Crystal record: ZrTiGe2 (P2/m)

The starting structure is that of TiSi (Amm2), with Si replaced by Ge and half of the Ti replaced by Zr in one ordered arrangement.

How was it computed?
The geometry is from PBEsol (GPAW, 550 eV cutoff) under symmetry constraints. Values from LAK (VASP) follow a separate relaxation.

Computing times, on virtual CPUs of a shared server
Method | k-points | One run
PBEsol (GPAW) | 13×10×7 | 2.8 min on 2 CPUs
LAK (VASP) | 13×10×7 | not given
One run is the wall time to compute the 4-atom cell from scratch, at fixed geometry with those k-points, plus any analysis of its bands, orbitals and charges, which differs between methods.

The plasma energy is the unscreened one, from the bands' slopes on the Fermi surface, which was sampled on a fine grid of its own, and not on the k-mesh. It is not the plasmon's energy, which is shifted by transitions between bands. Among metals that have been measured, Drude fits to optical data mostly come within 10% of such values for simple and noble metals. They are up to about 40% lower for transition metals and their compounds, and lower still for strongly correlated ones. The mean over directions is a root mean square. The product ρλ of resistivity and mean free path follows from the Fermi surface alone, which was sampled on a fine grid of its own, and not on the k-mesh. It assumes one mean free path λ for all electrons, and gives neither ρ nor λ by itself. The smaller it is, the less resistivity a thin film's or wire's surfaces add. As a guide to real films it is rough: among metals that have been measured, fits to resistivity against thickness match it for some, and are larger for most, at times tenfold. The mean over directions is a harmonic one.

Where are the atoms?
data_ZrTiGe2
_symmetry_space_group_name_H-M 'P2/m'
_symmetry_Int_Tables_number 10
_cell_length_a 3.044
_cell_length_b 3.759
_cell_length_c 6.116
_cell_angle_alpha 90
_cell_angle_beta 102.44
_cell_angle_gamma 90
loop_
_atom_site_label
_atom_site_fract_x
_atom_site_fract_y
_atom_site_fract_z
Ti1 0.5 0 0.5
Ge1 0.0049 0.5 0.2695
Zr1 0.5 0 0

What does the calculation predict?
Method | Formation energy (eV/atom) | Volume per atom (Å³) | Drude plasma energy (mean over directions), in eV | Resistivity times mean free path, ρλ (mean over directions), in 10⁻¹⁶ Ω m²
PBEsol | −0.605 | 17.08 | 3.93 | 15.8
LAK | −0.440 | 18.20 | n/a | n/a

It has no band gap in PBEsol, and the states at the Fermi level are mainly Ti d and Zr d. The machine-learned potential SevenNet-0 has no result, as it relaxes the parent to another structure.